Relaxed structures: HfZrCGe

One point defect at a time was put into HfZrCGe: C vacancy; Ge vacancy (next to 6 Zr); Zr vacancy. The perfect cell has 32 atoms. Its lattice was held, and the atoms relaxed.

HfZrCGe (P-6m2), relaxed in r2SCAN:
{"group": "P-6m2", "cell": {"a": 3.317, "c": 13.596}, "sites": [["C", "2h", "1/3", "2/3", 0.2555], ["Ge", "1b", 0, 0, 0.5], ["Ge", "1e", "2/3", "1/3", 0], ["Hf", "2i", "2/3", "1/3", 0.3448], ["Zr", "2g", 0, 0, 0.1589]]}

HfZrCGe (P-6m2), relaxed in PBEsol:
{"group": "P-6m2", "cell": {"a": 3.28, "c": 13.584}, "sites": [["C", "2i", "2/3", "1/3", 0.2546], ["Ge", "1b", 0, 0, 0.5], ["Ge", "1c", "1/3", "2/3", 0], ["Hf", "2h", "1/3", "2/3", 0.3442], ["Zr", "2g", 0, 0, 0.1591]]}

A neutral C vacancy in HfZrCGe (P-6m2), 32-atom cell, relaxed in r2SCAN:
{"group": "P3m1", "cell": {"a": 6.634, "c": 13.596}, "sites": [["C", "1a", 0, 0, 0.7449], ["C", "3d", 0.5, 0.0001, 0.7447], ["C", "3d", 0.5002, 0.0004, 0.2555], ["Ge", "1b", "1/3", "2/3", 0.5007], ["Ge", "1c", "2/3", "1/3", 0.9988], ["Ge", "3d", 0.167, 0.334, 0.0002], ["Ge", "3d", 0.332, 0.166, 0.4998], ["Hf", "1c", "2/3", "1/3", 0.3442], ["Hf", "1c", "2/3", "1/3", 0.656], ["Hf", "3d", 0.1666, 0.3333, 0.6551], ["Hf", "3d", 0.1712, 0.3425, 0.3464], ["Zr", "1b", "1/3", "2/3", 0.1602], ["Zr", "1b", "1/3", "2/3", 0.8401], ["Zr", "3d", 0.3334, 0.1667, 0.8412], ["Zr", "3d", 0.3424, 0.1712, 0.1574]]}

A neutral C vacancy in HfZrCGe (P-6m2), 32-atom cell, relaxed in PBEsol:
{"group": "P3m1", "cell": {"a": 6.56, "c": 13.584}, "sites": [["C", "1a", 0, 0, 0.7456], ["C", "3d", 0.5, 0, 0.7455], ["C", "3d", 0.5001, 0.0003, 0.2546], ["Ge", "1b", "1/3", "2/3", 0.5006], ["Ge", "1c", "2/3", "1/3", 0.9989], ["Ge", "3d", 0.1668, 0.3337, 0.0002], ["Ge", "3d", 0.3327, 0.1664, 0.4998], ["Hf", "1c", "2/3", "1/3", 0.3437], ["Hf", "1c", "2/3", "1/3", 0.6567], ["Hf", "3d", 0.1666, 0.3333, 0.6557], ["Hf", "3d", 0.1708, 0.3415, 0.3456], ["Zr", "1b", "1/3", "2/3", 0.16], ["Zr", "1b", "1/3", "2/3", 0.8401], ["Zr", "3d", 0.3333, 0.1666, 0.8411], ["Zr", "3d", 0.342, 0.171, 0.1574]]}

A neutral Ge vacancy (next to 6 Zr) in HfZrCGe (P-6m2), 32-atom cell, relaxed in r2SCAN:
{"group": "P-6m2", "cell": {"a": 6.634, "c": 13.596}, "sites": [["C", "2h", "1/3", "2/3", 0.2512], ["C", "6n", 0.336, 0.168, 0.2527], ["Ge", "1f", "2/3", "1/3", 0.5], ["Ge", "3j", 0.0155, 0.5077, 0], ["Ge", "3k", 0.1659, 0.3318, 0.5], ["Hf", "2g", 0, 0, 0.3416], ["Hf", "6n", 0.5001, 0.0003, 0.3424], ["Zr", "2i", "2/3", "1/3", 0.1555], ["Zr", "6n", 0.165, 0.33, 0.1575]]}

A neutral Ge vacancy (next to 6 Zr) in HfZrCGe (P-6m2), 32-atom cell, relaxed in PBEsol:
{"group": "P-6m2", "cell": {"a": 6.56, "c": 13.584}, "sites": [["C", "2h", "1/3", "2/3", 0.2505], ["C", "6n", 0.3354, 0.1677, 0.2519], ["Ge", "1f", "2/3", "1/3", 0.5], ["Ge", "3j", 0.0156, 0.5078, 0], ["Ge", "3k", 0.1662, 0.3324, 0.5], ["Hf", "2g", 0, 0, 0.3414], ["Hf", "6n", 0.5, 0.0001, 0.3419], ["Zr", "2i", "2/3", "1/3", 0.1557], ["Zr", "6n", 0.1654, 0.3308, 0.1575]]}

A neutral Zr vacancy in HfZrCGe (P-6m2), 32-atom cell, relaxed in r2SCAN:
{"group": "P3m1", "cell": {"a": 6.634, "c": 13.596}, "sites": [["C", "1c", "2/3", "1/3", 0.2512], ["C", "1c", "2/3", "1/3", 0.7453], ["C", "3d", 0.1679, 0.3357, 0.7445], ["C", "3d", 0.1745, 0.349, 0.2594], ["Ge", "1a", 0, 0, 0.4984], ["Ge", "1b", "1/3", "2/3", 0.0013], ["Ge", "3d", 0.3124, 0.1562, 0.0024], ["Ge", "3d", 0.506, 0.012, 0.4989], ["Hf", "1b", "1/3", "2/3", 0.3495], ["Hf", "1b", "1/3", "2/3", 0.6535], ["Hf", "3d", 0.3268, 0.1634, 0.3387], ["Hf", "3d", 0.334, 0.167, 0.6558], ["Zr", "1a", 0, 0, 0.8383], ["Zr", "3d", 0.0042, 0.5021, 0.16], ["Zr", "3d", 0.5004, 0.0007, 0.8414]]}

A neutral Zr vacancy in HfZrCGe (P-6m2), 32-atom cell, relaxed in PBEsol:
{"group": "P3m1", "cell": {"a": 6.56, "c": 13.584}, "sites": [["C", "1c", "2/3", "1/3", 0.251], ["C", "1c", "2/3", "1/3", 0.7461], ["C", "3d", 0.1677, 0.3355, 0.7453], ["C", "3d", 0.1737, 0.3475, 0.258], ["Ge", "1a", 0, 0, 0.4984], ["Ge", "1b", "1/3", "2/3", 0.0013], ["Ge", "3d", 0.3127, 0.1563, 0.0028], ["Ge", "3d", 0.5051, 0.0102, 0.4987], ["Hf", "1b", "1/3", "2/3", 0.3483], ["Hf", "1b", "1/3", "2/3", 0.6543], ["Hf", "3d", 0.3273, 0.1636, 0.3385], ["Hf", "3d", 0.334, 0.167, 0.6563], ["Zr", "1a", 0, 0, 0.8383], ["Zr", "3d", 0.0036, 0.5018, 0.1601], ["Zr", "3d", 0.5002, 0.0005, 0.8413]]}
